Crystal record: Cu2BaGeO4 (P-3m1)

This crystal was built from Cu2PbSiO4 (P-3m1; itself made from CuAlO2 by substitution) by replacing Si by Ge, then replacing Pb by Ba.

Method
The geometry is from PBE (VASP, 520 eV cutoff) under symmetry constraints. Values from the machine-learned potential MACE-MPA-0 follow a separate relaxation.

Computing times, on virtual CPUs of a shared Intel Xeon (Granite Rapids) server
Method | k-points | One run
PBE (VASP) | 13×13×3 | not given
r2SCAN (our DFT code) | 13×13×3 | 3.9 min on 1 CPU
HSE03 (our DFT code) | 7×7×2 | 2.4 min on 4 CPUs
MACE-MPA-0 | n/a | under 1 s on 1 CPU
One run is the wall time to compute the 8-atom cell from scratch, at fixed geometry with those k-points, plus any analysis of its bands, orbitals and charges, which differs between methods.

A machine-learned potential finds that this structure, once disturbed, distorts and gains at least 214 meV per atom. The density of states is a broadened average over interpolated bands, and can be 20% or more from the value at the Fermi level itself. The spins were started parallel, and another order may lie lower.

Structure
Trigonal, P-3m1 (No. 164), with a = 3.691 Å, c = 11.850 Å
O 2d (1/3, 2/3, 0.4259), 2d (1/3, 2/3, 0.1264)
Ge 1b (0, 0, 1/2)
Cu 2d (1/3, 2/3, 0.2742)
Ba 1a (0, 0, 0)

Properties
Property | Method and value
Formation energy (eV/atom) | PBE gives −1.001, MACE-MPA-0 gives −1.129
Spin moment per atom (μB) | PBE gives 0.07
Volume per atom (Å³) | PBE gives 17.48, MACE-MPA-0 gives 16.85
Bulk modulus (GPa) | MACE-MPA-0 gives 51
Density of states at E_F (states/eV per atom) | PBE gives 0.65

It has no band gap in PBE, and the states at the Fermi level are mainly O p and Cu d.

Stability
At 0 K, MACE-MPA-0 finds it unstable, with imaginary vibration at the zone centre (down to 197i cm⁻¹).